Relaxed structures: HfPTe

Films of HfPTe were cut with (010) or (100) faces. Each has the bulk's composition, and bare surfaces. Indices refer to the conventional cell of the ordered crystal (Immm). The in-plane lattice was held at the bulk's, and all atoms relaxed.

HfPTe (Immm), relaxed in PBEsol:
{"group": "Immm", "cell": {"a": 3.604, "b": 5.527, "c": 13.057}, "sites": [["Hf", "4i", 0, 0, 0.3787], ["P", "4g", 0, 0.295, 0], ["Te", "4j", 0, 0.5, 0.2983]]}

The (010) surface of HfPTe (Immm), 11.1 Å film, relaxed in r2SCAN:
24
Lattice="13.1302 0 0 0 3.6581 0 0 0 23.5541" pbc="T T F"
P 0 0 6.512
Te 3.84 0 7.339
Te 9.29 0 7.339
Hf 1.611 1.829 7.74
Hf 11.519 1.829 7.74
P 0 0 8.746
P 6.565 1.829 9.087
Hf 4.937 0 10.215
Hf 8.193 0 10.215
Te 2.634 1.829 10.446
Te 10.497 1.829 10.446
P 6.565 1.829 11.32
P 0 0 12.234
Te 3.932 0 13.109
Te 9.199 0 13.109
Hf 1.628 1.829 13.339
Hf 11.502 1.829 13.339
P 0 0 14.467
P 6.565 1.829 14.808
Hf 4.954 0 15.814
Hf 8.177 0 15.814
Te 2.725 1.829 16.215
Te 10.405 1.829 16.215
P 6.565 1.829 17.042

The (010) surface of HfPTe (Immm), 11.1 Å film, relaxed in PBEsol:
24
Lattice="13.0571 0 0 0 3.6036 0 0 0 23.5541" pbc="T T F"
P 0 0 6.61
Te 3.839 0 7.433
Te 9.218 0 7.433
Hf 1.6 1.802 7.809
Hf 11.457 1.802 7.809
P 0 0 8.856
P 6.529 1.802 9.131
Hf 4.913 0 10.258
Hf 8.144 0 10.258
Te 2.607 1.802 10.482
Te 10.45 1.802 10.482
P 6.529 1.802 11.379
P 0 0 12.175
Te 3.921 0 13.072
Te 9.136 0 13.072
Hf 1.616 1.802 13.296
Hf 11.441 1.802 13.296
P 0 0 14.423
P 6.529 1.802 14.698
Hf 4.928 0 15.746
Hf 8.129 0 15.746
Te 2.69 1.802 16.121
Te 10.368 1.802 16.121
P 6.529 1.802 16.944

The (100) surface of HfPTe (Immm), 10.8 Å film, relaxed in r2SCAN:
36
Lattice="13.1302 0 0 0 5.6621 0 0 0 22.0083" pbc="T T F"
Te 2.425 0 5.954
Te 10.706 0 5.954
P 6.565 1.045 6.628
P 6.565 4.617 6.628
Hf 1.626 2.831 6.716
Hf 11.504 2.831 6.716
Hf 4.713 0 8.117
Hf 8.417 0 8.117
Te 3.862 2.831 8.266
Te 9.268 2.831 8.266
P 0 1.711 8.355
P 0 3.951 8.355
P 6.565 1.087 9.822
P 6.565 4.575 9.822
Te 2.581 0 10.102
Te 10.55 0 10.102
Hf 1.59 2.831 10.156
Hf 11.541 2.831 10.156
Hf 4.976 0 11.852
Hf 8.155 0 11.852
Te 3.984 2.831 11.906
Te 9.146 2.831 11.906
P 0 1.744 12.186
P 0 3.918 12.186
Te 2.703 0 13.742
Te 10.427 0 13.742
P 6.565 1.12 13.653
P 6.565 4.542 13.653
Hf 1.852 2.831 13.891
Hf 11.278 2.831 13.891
Hf 4.939 0 15.292
Hf 8.191 0 15.292
P 0 1.786 15.381
P 0 3.876 15.381
Te 4.141 2.831 16.055
Te 8.99 2.831 16.055

The (100) surface of HfPTe (Immm), 10.8 Å film, relaxed in PBEsol:
36
Lattice="13.0571 0 0 0 5.5267 0 0 0 22.0083" pbc="T T F"
Te 2.401 0 6.083
Te 10.656 0 6.083
P 6.529 1.062 6.68
P 6.529 4.465 6.68
Hf 1.614 2.763 6.8
Hf 11.443 2.763 6.8
Hf 4.722 0 8.187
Hf 8.335 0 8.187
Te 3.864 2.763 8.322
Te 9.193 2.763 8.322
P 0 1.599 8.408
P 0 3.928 8.408
P 6.529 1.106 9.873
P 6.529 4.421 9.873
Te 2.561 0 10.143
Te 10.496 0 10.143
Hf 1.566 2.763 10.192
Hf 11.491 2.763 10.192
Hf 4.962 0 11.816
Hf 8.095 0 11.816
Te 3.968 2.763 11.865
Te 9.09 2.763 11.865
P 0 1.658 12.135
P 0 3.869 12.135
P 6.529 1.165 13.6
P 6.529 4.362 13.6
Te 2.664 0 13.686
Te 10.393 0 13.686
Hf 1.806 2.763 13.821
Hf 11.251 2.763 13.821
Hf 4.914 0 15.208
Hf 8.143 0 15.208
P 0 1.702 15.329
P 0 3.825 15.329
Te 4.128 2.763 15.926
Te 8.929 2.763 15.926
